Relaxed structures: LaTe

Films of LaTe with (110) faces were cut to different thicknesses. Each has the bulk's composition, and bare surfaces. The in-plane lattice was held at the bulk's, and all atoms relaxed.

The (110) surface of LaTe (Fm-3m), 6.8 Å film, relaxed in r2SCAN (VASP):
6
Lattice="4.5895 0 0 0 6.4906 0 0 0 17.5185" pbc="T T F"
Te 2.295 0 6.385
La 2.295 3.245 6.727
La 0 0 8.759
Te 0 3.245 8.759
La 2.295 3.245 10.791
Te 2.295 0 11.133

The (110) surface of LaTe (Fm-3m), 6.8 Å film, relaxed in PBEsol (VASP):
6
Lattice="4.518 0 0 0 6.3894 0 0 0 17.5185" pbc="T T F"
Te 2.259 0 6.407
La 2.259 3.195 6.735
La 0 0 8.759
Te 0 3.195 8.759
La 2.259 3.195 10.783
Te 2.259 0 11.112

The (110) surface of LaTe (Fm-3m), 9.0 Å film, relaxed in r2SCAN (VASP):
8
Lattice="4.5895 0 0 0 6.4906 0 0 0 19.7778" pbc="T T F"
Te 2.295 0 6.315
La 2.295 3.245 6.754
La 0 0 8.666
Te 0 3.245 8.832
Te 2.295 0 10.946
La 2.295 3.245 11.112
La 0 0 13.024
Te 0 3.245 13.463

The (110) surface of LaTe (Fm-3m), 9.0 Å film, relaxed in PBEsol (VASP):
8
Lattice="4.518 0 0 0 6.3894 0 0 0 19.7778" pbc="T T F"
Te 2.259 0 6.347
La 2.259 3.195 6.802
La 0 0 8.669
Te 0 3.195 8.865
Te 2.259 0 10.913
La 2.259 3.195 11.109
La 0 0 12.976
Te 0 3.195 13.431

The (110) surface of LaTe (Fm-3m), 11.3 Å film, relaxed in r2SCAN (VASP):
10
Lattice="4.5895 0 0 0 6.4906 0 0 0 22.0371" pbc="T T F"
Te 2.295 0 6.3
La 2.295 3.245 6.724
La 0 0 8.611
Te 0 3.245 8.779
Te 2.295 0 11.019
La 2.295 3.245 11.019
Te 0 3.245 13.258
La 0 0 13.426
La 2.295 3.245 15.313
Te 2.295 0 15.737

The (110) surface of LaTe (Fm-3m), 11.3 Å film, relaxed in PBEsol (VASP):
10
Lattice="4.518 0 0 0 6.3894 0 0 0 22.0371" pbc="T T F"
Te 2.259 0 6.367
La 2.259 3.195 6.783
La 0 0 8.667
Te 0 3.195 8.818
Te 2.259 0 11.019
La 2.259 3.195 11.019
Te 0 3.195 13.219
La 0 0 13.37
La 2.259 3.195 15.255
Te 2.259 0 15.67

The (110) surface of LaTe (Fm-3m), 13.6 Å film, relaxed in r2SCAN (VASP):
12
Lattice="4.5895 0 0 0 6.4906 0 0 0 24.2963" pbc="T T F"
Te 2.295 0 6.285
La 2.295 3.245 6.707
La 0 0 8.601
Te 0 3.245 8.773
Te 2.295 0 10.974
La 2.295 3.245 10.973
La 0 0 13.324
Te 0 3.245 13.322
Te 2.295 0 15.523
La 2.295 3.245 15.695
La 0 0 17.59
Te 0 3.245 18.011

The (110) surface of LaTe (Fm-3m), 13.6 Å film, relaxed in PBEsol (VASP):
12
Lattice="4.518 0 0 0 6.3894 0 0 0 24.2963" pbc="T T F"
Te 2.259 0 6.362
La 2.259 3.195 6.775
La 0 0 8.667
Te 0 3.195 8.83
Te 2.259 0 10.987
La 2.259 3.195 11.01
La 0 0 13.286
Te 0 3.195 13.31
Te 2.259 0 15.466
La 2.259 3.195 15.63
La 0 0 17.522
Te 0 3.195 17.935
